TiPtO4 (C2/m)

TiPtO4 was derived from SnPtO4 (P2/m) by replacing Sn by Ti, then rearranging the Ti and Pt atoms into a pattern of space group Imm2, then relaxing it anew from a structure of space group C2/m.

How was it computed?
VASP relaxed the cell in rev-vdW-DF2, with PBE PAW potentials (O, Ti_sv, Pt), a 520 eV cutoff, Gaussian smearing of 0.1 eV. That geometry also served for the hybrid HSE06+D3(BJ) (VASP).

Computing times, on virtual CPUs of a shared Intel Xeon server
Method | k-points | One run
rev-vdW-DF2 (VASP) | 8×8×5 | 2.1 min on 1 CPU
r2SCAN+D3(BJ) (VASP) | 8×8×5 | 1.9 min on 2 CPUs
SCAN+rVV10 (VASP) | 8×8×5 | 2.9 min on 2 CPUs
HSE06+D3(BJ) (VASP) | 10×10×6 | 39 min on 16 CPUs
One run is the wall time to compute the 6-atom cell from scratch, at fixed geometry with those k-points, plus any analysis of its bands, orbitals and charges, which differs between methods. HSE06+D3(BJ) (VASP) takes its exact exchange from every second k-point along each axis.

A machine-learned potential finds that this structure, once disturbed, distorts and gains at least 33 meV per atom. Spin-orbit coupling is left out of the properties listed below, though the crystal holds Pt. Optical values are for the mean permittivity over polarisations, from direct transitions, broadened by 0.1 eV or more, and lack excitons, local fields and phonons. They have a k-mesh of their own (14×14×8), which can leave them a few per cent off. For HSE06+D3(BJ) they come from the transitions of rev-vdW-DF2, all moved by the difference between the direct gaps, which can jump by a few tenths of an eV where that gap changes its k-point or its bands. The onset of absorption is not the band gap. In tests on known crystals, it was typically 23% too low in PBEsol and 8% too low in r2SCAN, but 9% too high with the hybrid HSE06.

Where are the atoms?
The crystal is monoclinic (C2/m). Its primitive cell in JSON:
{"lattice_angstrom": [[4.4781, -1.5337, 0.0334], [4.4781, 1.5337, 0.0334], [-1.0481, 0.0, 5.1832]], "species": ["O", "O", "O", "O", "Ti", "Pt"], "fractional": [[0.1096, 0.1096, 0.377], [0.8904, 0.8904, 0.623], [0.3886, 0.3886, 0.1359], [0.6114, 0.6114, 0.8641], [0.5, 0.5, 0.5], [0.0, 0.0, 0.0]]}

What is known of its stability?
At 0 K, rev-vdW-DF2 in the program Quantum ESPRESSO finds it unstable, with imaginary vibration at the zone centre (down to 122i cm⁻¹). In rev-vdW-DF2 another structure, of space group P2/m, lies 170 meV/atom lower.

What does the calculation predict?
Property | Method and value
Band gap (eV) | rev-vdW-DF2 gives 1.01, HSE06+D3(BJ) gives 2.82
Formation energy (eV/atom) | rev-vdW-DF2 gives −1.775
Volume per atom (Å³) | rev-vdW-DF2 gives 11.88
Onset of strong absorption (10 per μm), in eV | rev-vdW-DF2 gives 2.18, HSE06+D3(BJ) gives 3.74

In rev-vdW-DF2 the gap is indirect; the valence edge is mainly Pt d and O p; the conduction edge is mainly Ti d and Pt d.